Computed properties of SrPbCdO2Cl2 (Cm)

The starting structure is a calculated one from the Open Quantum Materials Database.

How was it computed?
Our DFT code relaxed the cell in r2SCAN, with our DFT code's soft PAW datasets, plane waves to 500 eV, Gaussian smearing of 0.02 eV. That geometry also served for G0W0@r2SCAN (VASP). A copy was also relaxed with PBEsol (our DFT code).

Computing times, on virtual CPUs of a shared AMD EPYC server
Method | k-points | One run
r2SCAN (our DFT code) | 7×7×7 | 2.1 min on 1 CPU
PBEsol (our DFT code) | 7×7×7 | 79 s on 1 CPU
SCAN+rVV10 (VASP) | 7×7×7 | not given
mBJ (VASP) | 7×7×7 | not given
PBE0+SOC (our DFT code) | 4×4×4 | 3.5 min on 4 CPUs
HSE06 (our DFT code) | 4×4×4 | 77 s on 1 CPU
G0W0@r2SCAN (VASP) | 4×4×4 | not given
G0W0+BSE (VASP) | 6×6×6 | not given
One run is the wall time to compute the 7-atom cell from scratch, at fixed geometry with those k-points, plus any analysis of its bands, orbitals and charges, which differs between methods. The time of a method with +BSE in its name includes its semilocal bands and screening, but not the run whose gap it borrows.

The G0W0@r2SCAN gap is rough, as its basis and k-mesh aren't fully converged. Spin-orbit coupling is left out of the properties listed below, though the crystal holds Pb.

Where are the atoms?
The crystal is monoclinic (Cm). Its primitive cell in fractional coordinates:
a, b, c = 3.887, 6.422, 6.995 Å; α, β, γ = 67.88°, 106.13°, 107.61°
O 0.6221 0.0558 0.1884
O 0 0.6647 0.3352
Cl 0.3936 0.1705 0.6168
Cl 0.2632 0.5657 0.9607
Sr 0.9943 0.9896 0.999
Cd 0.8115 0.3578 0.2652
Pb 0.618 0.7493 0.4867

What does the calculation predict?
Property | Method and value
Band gap (eV) | r2SCAN gives 3.34, G0W0@r2SCAN gives 4.33, PBEsol gives 2.84
Formation energy (eV/atom) | r2SCAN gives −1.935, PBEsol gives −1.735
Volume per atom (Å³) | r2SCAN gives 21.64, PBEsol gives 21.05
Mean static permittivity | r2SCAN gives 13.5, PBEsol gives 15.0
Bulk modulus (GPa) | PBEsol gives 44
Harmonic-mean electron mass (m_e) | r2SCAN gives 1.028, PBEsol gives 0.934

In r2SCAN the gap is direct. Excitons were added by the Bethe-Salpeter equation (G0W0+BSE, in VASP), on PBEsol bands moved rigidly to the gap of G0W0@r2SCAN. In tests, such excitons' binding energies lay up to 35% above those of published calculations. The ions are held still. In a polar crystal their screening weakens the real binding, at times severalfold if it is well under 1 eV. The equation's k-mesh and limited bands can put its refractive index 5% off, or 10% near the absorption edge. Too narrow a borrowed gap puts the excitons too low by as much, and an index too high. In G0W0+BSE, the lowest direct exciton's binding energy is 0.54 eV, the lowest bright exciton's energy is 3.80 eV and the mean refractive index at 589 nm is 2.19. The binding energy counts from the smallest direct gap, and that exciton is bright.

What is known of its stability?
At 0 K, r2SCAN finds no imaginary vibration at the zone centre.